Relaxed structures: SnP

Films of SnP with (11-20) faces were cut to different thicknesses. Each has the bulk's composition, and bare surfaces. The in-plane lattice was held at the bulk's, and all atoms relaxed.

SnP (P-3m1), relaxed in PBE (Quantum ESPRESSO):
{"group": "P-3m1", "cell": {"a": 4.169, "c": 6.958}, "sites": [["P", "2c", 0, 0, 0.1578], ["Sn", "2d", "1/3", "2/3", 0.6685]]}

The (11-20) surface of SnP (P-3m1), 4.2 Å film, relaxed in PBE (Quantum ESPRESSO):
8
Lattice="6.9598 0 0 0 7.2201 0 0 0 15.0818" pbc="T T F"
P 1.083 3.588 6.279
P 5.877 3.632 6.279
Sn 2.247 1.287 6.898
Sn 4.712 5.933 6.898
Sn 4.712 2.323 8.184
Sn 2.247 4.897 8.184
P 5.877 0.022 8.803
P 1.083 7.198 8.803

The (11-20) surface of SnP (P-3m1), 6.2 Å film, relaxed in PBE (Quantum ESPRESSO):
12
Lattice="6.9598 0 0 0 7.2201 0 0 0 17.1637" pbc="T T F"
P 5.878 3.389 6.446
P 1.082 3.831 6.446
Sn 2.398 1.552 6.723
Sn 4.562 5.669 6.723
P 1.105 0.117 8.582
Sn 4.869 2.326 8.582
Sn 2.091 4.894 8.582
P 5.854 7.104 8.582
Sn 2.398 1.552 10.441
Sn 4.562 5.669 10.441
P 5.878 3.389 10.718
P 1.082 3.831 10.718

The (11-20) surface of SnP (P-3m1), 8.3 Å film, relaxed in PBE (Quantum ESPRESSO):
16
Lattice="6.9598 0 0 0 7.2201 0 0 0 19.2455" pbc="T T F"
P 5.87 3.463 6.331
P 1.09 3.757 6.331
Sn 2.34 1.462 6.693
Sn 4.62 5.758 6.693
Sn 4.776 2.431 8.426
Sn 2.184 4.789 8.426
P 1.109 0.033 8.663
P 5.851 7.188 8.663
P 1.109 3.643 10.582
P 5.851 3.577 10.582
Sn 2.184 1.179 10.819
Sn 4.776 6.041 10.819
Sn 4.62 2.148 12.552
Sn 2.34 5.072 12.552
P 1.09 0.147 12.914
P 5.87 7.073 12.914
